Relaxed structures: CuHg2GaS4

In CuHg2GaS4, every Hg atom was replaced by Mg, Zn or Cd. Each began in the structure of CuHg2GaS4, and the atoms and the lattice relaxed within its symmetry.

CuHg2GaS4 (I-4), relaxed in HISS (our DFT code):
{"group": "I-4", "cell": {"a": 5.613, "c": 11.057}, "sites": [["Cu", "2a", 0, 0, 0], ["Ga", "2c", 0, 0.5, 0.25], ["Hg", "2b", 0, 0, 0.5], ["Hg", "2d", 0, 0.5, 0.75], ["S", "8g", 0.2134, 0.2548, 0.1264]]}

CuMg2GaS4 (I-4), relaxed in PBEsol (our DFT code):
{"group": "I-4", "cell": {"a": 5.473, "c": 10.86}, "sites": [["Cu", "2a", 0, 0, 0], ["Ga", "2c", 0, 0.5, 0.25], ["Mg", "2b", 0, 0, 0.5], ["Mg", "2d", 0, 0.5, 0.75], ["S", "8g", 0.2257, 0.2509, 0.1243]]}

CuMg2GaS4 (I-4), relaxed in HSE06 (our DFT code):
{"group": "I-4", "cell": {"a": 5.502, "c": 10.992}, "sites": [["Cu", "2a", 0, 0, 0], ["Ga", "2c", 0, 0.5, 0.25], ["Mg", "2b", 0, 0, 0.5], ["Mg", "2d", 0, 0.5, 0.75], ["S", "8g", 0.2302, 0.2555, 0.1264]]}

CuMg2GaS4 (I-4), relaxed in HISS (our DFT code):
{"group": "I-4", "cell": {"a": 5.484, "c": 10.948}, "sites": [["Cu", "2a", 0, 0, 0], ["Ga", "2c", 0, 0.5, 0.25], ["Mg", "2b", 0, 0, 0.5], ["Mg", "2d", 0, 0.5, 0.75], ["S", "8g", 0.2298, 0.2568, 0.127]]}

CuZn2GaS4 (I-4), relaxed in r2SCAN (our DFT code):
{"group": "I-4", "cell": {"a": 5.338, "c": 10.704}, "sites": [["Cu", "2a", 0, 0, 0], ["Ga", "2c", 0, 0.5, 0.25], ["S", "8g", 0.2432, 0.251, 0.1244], ["Zn", "2b", 0, 0, 0.5], ["Zn", "2d", 0, 0.5, 0.75]]}

CuZn2GaS4 (I-4), relaxed in PBEsol (our DFT code):
{"group": "I-4", "cell": {"a": 5.308, "c": 10.636}, "sites": [["Cu", "2a", 0, 0, 0], ["Ga", "2c", 0, 0.5, 0.25], ["S", "8g", 0.2432, 0.2487, 0.1234], ["Zn", "2b", 0, 0, 0.5], ["Zn", "2d", 0, 0.5, 0.75]]}

CuZn2GaS4 (I-4), relaxed in HSE06 (our DFT code):
{"group": "I-4", "cell": {"a": 5.372, "c": 10.782}, "sites": [["Cu", "2a", 0, 0, 0], ["Ga", "2c", 0, 0.5, 0.25], ["S", "8g", 0.2433, 0.2534, 0.1255], ["Zn", "2b", 0, 0, 0.5], ["Zn", "2d", 0, 0.5, 0.75]]}

CuZn2GaS4 (I-4), relaxed in HISS (our DFT code):
{"group": "I-4", "cell": {"a": 5.341, "c": 10.725}, "sites": [["Cu", "2a", 0, 0, 0], ["Ga", "2c", 0, 0.5, 0.25], ["S", "8g", 0.2441, 0.2546, 0.1261], ["Zn", "2b", 0, 0, 0.5], ["Zn", "2d", 0, 0.5, 0.75]]}

CuCd2GaS4 (I-4), relaxed in HISS (our DFT code):
{"group": "I-4", "cell": {"a": 5.6, "c": 11.051}, "sites": [["Cd", "2b", 0, 0, 0.5], ["Cd", "2d", 0, 0.5, 0.75], ["Cu", "2a", 0, 0, 0], ["Ga", "2c", 0, 0.5, 0.25], ["S", "8g", 0.216, 0.2559, 0.1267]]}

CuCd2GaS4 (I-4), relaxed in LDA (CP2K):
{"group": "I-4", "cell": {"a": 5.549, "c": 10.854}, "sites": [["Cd", "2b", 0, 0, 0.5], ["Cd", "2d", 0, 0.5, 0.75], ["Cu", "2a", 0, 0, 0], ["Ga", "2c", 0, 0.5, 0.25], ["S", "8g", 0.2118, 0.2489, 0.1234]]}

CuCd2GaS4 (I-4), held on the lattice of CuHg2GaS4, relaxed in r2SCAN (our DFT code):
{"group": "I-4", "cell": {"a": 5.663, "c": 10.969}, "sites": [["Cd", "2b", 0, 0, 0.5], ["Cd", "2d", 0, 0.5, 0.75], ["Cu", "2a", 0, 0, 0], ["Ga", "2c", 0, 0.5, 0.25], ["S", "8g", 0.2126, 0.2523, 0.1248]]}

CuCd2GaS4 (I-4), held on the lattice of CuHg2GaS4, relaxed in PBEsol (our DFT code):
{"group": "I-4", "cell": {"a": 5.613, "c": 10.922}, "sites": [["Cd", "2b", 0, 0, 0.5], ["Cd", "2d", 0, 0.5, 0.75], ["Cu", "2a", 0, 0, 0], ["Ga", "2c", 0, 0.5, 0.25], ["S", "8g", 0.2133, 0.2497, 0.1237]]}

CuCd2GaS4 (I-4), held on the lattice of CuHg2GaS4, relaxed in HSE06 (our DFT code):
{"group": "I-4", "cell": {"a": 5.651, "c": 11.107}, "sites": [["Cd", "2b", 0, 0, 0.5], ["Cd", "2d", 0, 0.5, 0.75], ["Cu", "2a", 0, 0, 0], ["Ga", "2c", 0, 0.5, 0.25], ["S", "8g", 0.2155, 0.2548, 0.1262]]}

CuCd2GaS4 (I-4), held on the lattice of CuHg2GaS4, relaxed in HISS (our DFT code):
{"group": "I-4", "cell": {"a": 5.613, "c": 11.057}, "sites": [["Cd", "2b", 0, 0, 0.5], ["Cd", "2d", 0, 0.5, 0.75], ["Cu", "2a", 0, 0, 0], ["Ga", "2c", 0, 0.5, 0.25], ["S", "8g", 0.2162, 0.2561, 0.1268]]}
